Relaxed structures: Cu2MnGeS4

In Cu2MnGeS4, one Cu atom in 8 was replaced by Cd or Hg. All runs used one cell of 32 atoms, in which the atoms and the lattice relaxed.

Cu2MnGeS4 (I-42m), spin-polarized, relaxed in PBEsol:
{"group": "I-42m", "cell": {"a": 5.323, "c": 10.372}, "sites": [["Cu", "4d", 0, 0.5, 0.25], ["Ge", "2b", 0, 0, 0.5], ["Mn", "2a", 0, 0, 0], ["S", "8i", 0.2422, 0.2422, 0.6294]]}

Cd substituting for Cu in Cu2MnGeS4 (I-42m), 1 in 8, spin-polarized, relaxed in r2SCAN:
{"group": "I-4", "cell": {"a": 7.672, "c": 21.19}, "sites": [["Cd", "2a", 0, 0, 0], ["Cu", "2b", 0, 0, 0.5], ["Cu", "2c", 0, 0.5, 0.25], ["Cu", "2d", 0, 0.5, 0.75], ["Cu", "4e", 0, 0, 0.2479], ["Cu", "4f", 0, 0.5, 0.5038], ["Ge", "8g", 0.2444, 0.2473, 0.6276], ["Mn", "8g", 0.2421, 0.7524, 0.6283], ["S", "8g", 0.0078, 0.2698, 0.0666], ["S", "8g", 0.0109, 0.248, 0.561], ["S", "8g", 0.0112, 0.7488, 0.8106], ["S", "8g", 0.0115, 0.7525, 0.3082]]}

Cd substituting for Cu in Cu2MnGeS4 (I-42m), 1 in 8, spin-polarized, relaxed in PBEsol:
{"group": "I-4", "cell": {"a": 7.579, "c": 20.963}, "sites": [["Cd", "2a", 0, 0, 0], ["Cu", "2b", 0, 0, 0.5], ["Cu", "2c", 0, 0.5, 0.25], ["Cu", "2d", 0, 0.5, 0.75], ["Cu", "4e", 0, 0, 0.2478], ["Cu", "4f", 0, 0.5, 0.5039], ["Ge", "8g", 0.2441, 0.2469, 0.6277], ["Mn", "8g", 0.2422, 0.7516, 0.6279], ["S", "8g", 0.0034, 0.2711, 0.0667], ["S", "8g", 0.0055, 0.7524, 0.308], ["S", "8g", 0.0061, 0.2477, 0.5608], ["S", "8g", 0.0063, 0.7487, 0.8104]]}

Hg substituting for Cu in Cu2MnGeS4 (I-42m), 1 in 8, spin-polarized, relaxed in r2SCAN:
{"group": "I-4", "cell": {"a": 7.679, "c": 21.184}, "sites": [["Cu", "2b", 0, 0, 0.5], ["Cu", "2c", 0, 0.5, 0.25], ["Cu", "2d", 0, 0.5, 0.75], ["Cu", "4e", 0, 0, 0.2477], ["Cu", "4f", 0, 0.5, 0.5038], ["Ge", "8g", 0.2443, 0.2471, 0.6276], ["Hg", "2a", 0, 0, 0], ["Mn", "8g", 0.2414, 0.7522, 0.6285], ["S", "8g", 0.0073, 0.272, 0.0671], ["S", "8g", 0.0112, 0.248, 0.561], ["S", "8g", 0.0114, 0.7488, 0.8106], ["S", "8g", 0.0114, 0.7527, 0.3081]]}

Hg substituting for Cu in Cu2MnGeS4 (I-42m), 1 in 8, spin-polarized, relaxed in PBEsol:
{"group": "I-4", "cell": {"a": 7.585, "c": 20.962}, "sites": [["Cu", "2b", 0, 0, 0.5], ["Cu", "2c", 0, 0.5, 0.25], ["Cu", "2d", 0, 0.5, 0.75], ["Cu", "4e", 0, 0, 0.2477], ["Cu", "4f", 0, 0.5, 0.504], ["Ge", "8g", 0.2442, 0.2469, 0.6277], ["Hg", "2a", 0, 0, 0], ["Mn", "8g", 0.2414, 0.7518, 0.6282], ["S", "8g", 0.0025, 0.2732, 0.0672], ["S", "8g", 0.0057, 0.7526, 0.3079], ["S", "8g", 0.0063, 0.7486, 0.8104], ["S", "8g", 0.0064, 0.2477, 0.5607]]}
